Relaxed structures from a DFT study of interstitial Li in In2O3 (Ia-3)

They can include metastable forms, forms that only their symmetry keeps from distorting, and reference structures, such as a clean host or a free molecule. Many lattices were held, and may come from another functional.

A supercell with the defect (32 In, 1 Li and 48 O atoms, charge +1), relaxed in r2SCAN:
81
Lattice="0 0 -10.1756 0 10.1756 0 10.1756 0 0" pbc="T T T"
In 2.557 7.966 -10.17
O 3.671 1.346 -9.209
O 6.519 3.737 -9.204
O 1.426 6.434 -9.207
O 8.749 8.813 -9.201
O 6.427 0.992 -8.769
O 9.29 1.315 -8.768
O 0.962 3.671 -8.835
O 3.737 4.116 -8.754
O 8.815 6.026 -8.768
O 6.051 6.508 -8.834
O 4.126 8.747 -8.835
O 1.332 9.22 -8.727
In 5.079 2.567 -7.977
In 10.145 7.539 -7.991
Li 0.234 -0.001 -7.631
In 2.969 0 -7.632
In 7.87 0 -7.632
In 2.209 5.088 -7.631
In 7.267 5.088 -7.631
In 10.145 2.637 -7.272
In 5.079 7.609 -7.287
O 1.332 0.955 -6.536
O 8.815 4.15 -6.496
O 3.737 6.06 -6.509
O 9.29 8.861 -6.496
O 6.427 9.183 -6.493
O 4.126 1.429 -6.428
O 6.051 3.668 -6.429
O 0.962 6.504 -6.428
O 8.75 1.363 -6.063
O 1.427 3.741 -6.055
O 6.52 6.439 -6.058
O 3.671 8.83 -6.055
In 2.557 2.209 -5.093
In 7.618 2.897 -5.079
In 0.006 5.09 -5.068
In 5.086 5.097 -5.08
In 2.537 7.298 -5.084
In 7.638 7.979 -5.087
In 5.081 10.169 -5.064
In 10.143 0.055 -4.98
O 6.512 1.342 -4.119
O 3.663 3.748 -4.118
O 8.754 6.444 -4.126
O 1.417 8.847 -4.107
O 3.744 0.977 -3.663
O 0.99 1.457 -3.738
O 9.201 3.667 -3.738
O 6.43 4.122 -3.659
O 1.35 6.06 -3.66
O 4.112 6.521 -3.746
O 6.059 8.743 -3.742
O 8.816 9.198 -3.651
In 5.088 2.553 -2.886
In 0.007 7.614 -2.892
In 2.222 0 -2.544
In 7.261 0 -2.544
In 2.893 5.088 -2.544
In 7.971 5.088 -2.544
In 0.007 2.562 -2.196
In 5.087 7.623 -2.201
O 8.817 0.977 -1.436
O 1.35 4.115 -1.426
O 6.43 6.054 -1.428
O 9.202 6.509 -1.35
O 3.744 9.198 -1.425
O 6.06 1.432 -1.346
O 4.111 3.655 -1.342
O 0.99 8.718 -1.349
O 1.417 1.329 -0.979
O 8.754 3.732 -0.962
O 3.664 6.427 -0.97
O 6.512 8.833 -0.968
In 10.143 10.121 -0.107
In 5.081 0.007 -0.023
In 7.639 2.197 -0.001
In 2.537 2.878 -0.003
In 0.006 5.086 -0.02
In 5.087 5.079 -0.007
In 7.618 7.278 -0.008

A supercell with the defect (64 In, 1 Li and 96 O atoms, charge +1), relaxed in r2SCAN:
161
Lattice="-10.1756 -10.1756 0 -10.1756 0 -10.1756 0 -10.1756 -10.1756" pbc="T T T"
O -11.601 -11.52 -19.379
O -14.296 -13.835 -19.009
O -16.603 -16.228 -18.929
In -13.073 -15.248 -17.807
In -12.377 -10.176 -17.807
In -15.259 -12.726 -17.458
In -10.175 -7.634 -17.469
O -16.618 -14.286 -16.688
O -13.923 -11.144 -16.69
O -8.828 -9.204 -16.69
O -16.225 -18.932 -16.608
O -14.296 -16.682 -16.607
O -11.148 -11.603 -16.603
O -18.923 -16.61 -16.238
O -13.843 -13.916 -16.229
O -11.601 -8.833 -16.236
In -12.735 -17.452 -15.253
In -15.272 -15.258 -15.26
In -17.817 -13.054 -15.263
In -12.719 -12.373 -15.263
In -15.256 -10.176 -15.254
In -10.175 -10.175 -15.264
In -7.631 -7.975 -15.267
In -10.173 -5.099 -15.261
In -10.172 -15.251 -15.247
In -5.1 -10.182 -15.249
O -13.839 -19.011 -14.296
O -16.692 -16.607 -14.293
O -11.607 -13.918 -14.29
O -8.749 -11.52 -14.292
O -13.837 -8.83 -14.292
O -11.147 -16.69 -13.919
O -16.243 -13.832 -13.921
O -14.292 -11.605 -13.918
O -9.204 -8.75 -13.921
O -11.148 -6.509 -13.914
O -13.926 -16.231 -13.834
O -19.006 -14.292 -13.841
O -8.827 -14.292 -13.833
O -11.516 -11.142 -13.825
O -6.431 -9.201 -13.836
In -15.267 -17.803 -13.062
In -10.178 -12.729 -13.073
In -17.464 -15.264 -12.72
In -12.381 -15.264 -12.72
In -13.076 -10.178 -12.725
In -7.964 -10.179 -12.731
In -2.9 -10.173 -12.714
In -12.374 -5.088 -12.72
In -10.178 -17.799 -12.365
In -15.267 -12.724 -12.378
In -5.084 -12.725 -12.376
In -10.165 -7.623 -12.382
O -11.516 -19.385 -11.614
O -8.826 -16.236 -11.606
O -13.927 -14.296 -11.605
O -16.606 -11.151 -11.603
O -6.431 -11.149 -11.599
O -11.537 -9.194 -11.6
O -8.83 -6.06 -11.599
O -11.148 -13.838 -11.52
O -19.38 -11.602 -11.519
O -9.185 -11.633 -11.526
O -14.291 -8.746 -11.52
O -4.117 -8.746 -11.521
O -6.067 -6.52 -11.518
O -11.148 -3.667 -11.526
O -8.758 -8.847 -11.155
O -11.606 -16.61 -11.149
O -16.693 -13.92 -11.146
O -6.508 -13.924 -11.146
O -13.839 -11.516 -11.144
O -3.661 -11.522 -11.147
O -11.592 -6.442 -11.135
In -10.207 -10.23 -10.284
In -7.628 -17.464 -10.178
In -10.172 -15.276 -10.192
In -12.735 -13.075 -10.186
In -17.806 -12.376 -10.172
In -7.619 -12.385 -10.174
In -15.276 -10.17 -10.19
In -5.081 -10.176 -10.185
In -12.713 -7.975 -10.177
In -2.544 -7.979 -10.177
In -7.641 -7.297 -10.176
In -15.255 -5.091 -10.18
In -10.173 -5.077 -10.179
In -5.097 -5.094 -10.179
In -12.717 -2.886 -10.174
In -10.176 -0.002 -10.175
O -8.75 -13.919 -9.211
O -11.602 -11.54 -9.203
O -16.685 -8.827 -9.203
O -6.508 -8.834 -9.21
O -13.825 -6.435 -9.199
O -3.667 -6.436 -9.211
O -8.748 -3.742 -9.202
O -9.2 -16.687 -8.835
O -11.535 -14.327 -8.767
O -14.297 -13.845 -8.832
O -16.224 -11.595 -8.831
O -6.057 -11.611 -8.836
O -13.918 -9.18 -8.77
O -11.057 -8.864 -8.762
O -0.973 -8.749 -8.836
O -9.217 -6.507 -8.832
O -6.442 -6.066 -8.751
O -8.845 -11.13 -8.728
O -3.748 -9.208 -8.75
O -11.519 -4.116 -8.749
O -8.828 -0.972 -8.749
In -10.205 -12.813 -7.997
In -15.275 -7.615 -7.971
In -5.083 -7.625 -7.981
In -10.175 -2.542 -7.971
In -7.97 -15.272 -7.629
In -17.462 -10.176 -7.632
In -12.479 -10.176 -7.632
Li -9.941 -10.176 -7.631
In -7.206 -10.176 -7.632
In -7.97 -5.08 -7.634
In -2.898 -5.104 -7.632
In -10.205 -7.538 -7.267
In -5.099 -2.561 -7.292
O -11.057 -11.489 -6.501
O -13.918 -11.172 -6.494
O -8.845 -9.221 -6.535
O -1.344 -6.061 -6.514
O -11.535 -6.025 -6.496
O -6.428 -4.123 -6.51
O -9.217 -13.844 -6.431
O -6.058 -8.741 -6.428
O -4.12 -6.516 -6.43
O -9.201 -3.664 -6.429
O -6.508 -11.518 -6.053
O -11.602 -8.812 -6.06
O -8.749 -6.432 -6.053
O -3.649 -3.741 -6.065
O -6.509 -1.349 -6.06
In -12.713 -12.377 -5.086
In -7.619 -7.967 -5.09
In -2.541 -7.29 -5.09
In -5.08 -5.085 -5.084
In -7.628 -2.887 -5.085
In -10.207 -10.122 -4.979
O -8.758 -11.505 -4.109
O -6.508 -6.429 -4.117
O -1.417 -3.734 -4.129
O -11.537 -11.158 -3.663
O -6.431 -9.203 -3.664
O -9.185 -8.718 -3.737
O -3.738 -6.057 -3.663
O -6.055 -3.661 -3.744
O -4.115 -1.429 -3.743
In -10.165 -12.729 -2.881
In -5.084 -7.627 -2.888
In -7.964 -10.173 -2.533
In -7.281 -5.088 -2.544
O -3.738 -4.118 -1.425
O -6.055 -6.515 -1.344
O -8.749 -8.832 -0.971

A supercell with the defect (32 In, 1 Li and 48 O atoms, charge +1), relaxed in HSE06:
81
Lattice="0 0 -10.1514 0 10.1514 0 10.1514 0 0" pbc="T T T"
In 2.551 7.948 -10.147
O 3.666 1.343 -9.185
O 6.503 3.727 -9.181
O 1.423 6.42 -9.184
O 8.732 8.791 -9.18
O 0.963 3.664 -8.812
O 6.04 6.491 -8.812
O 4.114 8.727 -8.813
O 6.416 0.99 -8.75
O 9.268 1.313 -8.746
O 3.728 4.104 -8.735
O 8.796 6.015 -8.747
O 1.33 9.199 -8.706
In 5.069 2.56 -7.96
In 10.123 7.522 -7.974
Li 0.239 0 -7.614
In 2.965 0 -7.614
In 7.857 -0.001 -7.614
In 2.204 5.075 -7.614
In 7.25 5.075 -7.614
In 10.123 2.629 -7.253
In 5.069 7.59 -7.268
O 1.331 0.951 -6.521
O 8.796 4.136 -6.481
O 3.729 6.046 -6.493
O 9.268 8.838 -6.482
O 6.417 9.16 -6.477
O 4.115 1.424 -6.414
O 6.04 3.659 -6.415
O 0.963 6.486 -6.415
O 8.733 1.36 -6.048
O 1.423 3.73 -6.043
O 6.504 6.424 -6.046
O 3.666 8.807 -6.042
In 2.551 2.202 -5.08
In 7.601 2.891 -5.068
In 0.006 5.078 -5.057
In 5.075 5.083 -5.069
In 2.533 7.278 -5.073
In 7.618 7.96 -5.072
In 5.07 10.145 -5.053
In 10.12 0.051 -4.971
O 6.496 1.34 -4.108
O 3.657 3.738 -4.107
O 8.735 6.43 -4.115
O 1.414 8.823 -4.094
O 3.735 0.976 -3.656
O 0.988 1.45 -3.731
O 9.179 3.66 -3.728
O 6.417 4.11 -3.652
O 1.348 6.047 -3.654
O 4.102 6.503 -3.736
O 6.046 8.724 -3.731
O 8.795 9.175 -3.646
In 5.076 2.547 -2.881
In 0.009 7.595 -2.885
In 2.216 0 -2.538
In 7.244 0 -2.538
In 2.888 5.075 -2.538
In 7.954 5.075 -2.538
In 0.008 2.555 -2.191
In 5.076 7.604 -2.195
O 8.796 0.976 -1.43
O 1.348 4.103 -1.422
O 6.417 6.041 -1.423
O 3.735 9.175 -1.42
O 6.047 1.426 -1.344
O 4.102 3.648 -1.34
O 9.179 6.491 -1.348
O 0.987 8.7 -1.345
O 1.415 1.327 -0.981
O 8.735 3.72 -0.961
O 3.657 6.413 -0.97
O 6.496 8.811 -0.968
In 10.121 10.099 -0.105
In 5.07 0.005 -0.024
In 7.618 2.191 -0.004
In 2.533 2.872 -0.003
In 0.006 5.073 -0.019
In 5.075 5.067 -0.007
In 7.601 7.259 -0.008

A supercell with the defect (32 In, 1 Li and 48 O atoms, charge +1), relaxed in PBEsol:
81
Lattice="0 0 -10.1698 0 10.1698 0 10.1698 0 0" pbc="T T T"
In 2.556 7.963 -10.164
O 3.671 1.346 -9.203
O 6.515 3.734 -9.198
O 1.426 6.429 -9.201
O 8.747 8.81 -9.193
O 6.422 0.993 -8.766
O 9.279 1.319 -8.768
O 0.965 3.67 -8.83
O 3.735 4.113 -8.752
O 8.811 6.024 -8.765
O 6.05 6.503 -8.829
O 4.124 8.743 -8.831
O 1.334 9.212 -8.725
In 5.077 2.566 -7.975
In 10.141 7.534 -7.987
Li 0.233 0 -7.628
In 2.97 0 -7.627
In 7.865 0 -7.628
In 2.207 5.085 -7.627
In 7.262 5.085 -7.627
In 10.141 2.635 -7.267
In 5.077 7.603 -7.281
O 1.335 0.956 -6.53
O 8.811 4.146 -6.49
O 3.736 6.056 -6.503
O 9.278 8.85 -6.488
O 6.422 9.176 -6.488
O 4.125 1.427 -6.424
O 6.05 3.666 -6.425
O 0.965 6.498 -6.425
O 8.748 1.36 -6.063
O 1.426 3.739 -6.053
O 6.516 6.434 -6.056
O 3.672 8.823 -6.053
In 2.557 2.205 -5.091
In 7.615 2.896 -5.077
In 0.007 5.086 -5.065
In 5.085 5.093 -5.077
In 2.538 7.291 -5.082
In 7.636 7.976 -5.085
In 5.079 10.163 -5.061
In 10.138 0.054 -4.977
O 6.508 1.341 -4.116
O 3.665 3.746 -4.115
O 8.751 6.439 -4.122
O 1.415 8.84 -4.104
O 3.743 0.978 -3.663
O 0.993 1.455 -3.736
O 9.196 3.665 -3.736
O 6.428 4.118 -3.659
O 1.351 6.058 -3.66
O 4.11 6.515 -3.744
O 6.059 8.738 -3.74
O 8.813 9.191 -3.649
In 5.086 2.551 -2.886
In 0.009 7.609 -2.892
In 2.219 0 -2.542
In 7.256 0 -2.542
In 2.896 5.084 -2.543
In 7.97 5.084 -2.543
In 0.009 2.56 -2.194
In 5.086 7.618 -2.198
O 8.813 0.978 -1.436
O 1.351 4.111 -1.424
O 6.429 6.051 -1.426
O 3.743 9.191 -1.423
O 6.06 1.43 -1.345
O 4.109 3.654 -1.342
O 9.197 6.504 -1.349
O 0.993 8.714 -1.349
O 1.416 1.328 -0.98
O 8.751 3.73 -0.963
O 3.665 6.424 -0.971
O 6.508 8.827 -0.968
In 10.138 10.115 -0.109
In 5.079 0.006 -0.024
In 7.637 2.194 0
In 2.537 2.878 -0.004
In 0.007 5.082 -0.02
In 5.085 5.076 -0.008
In 7.616 7.272 -0.008
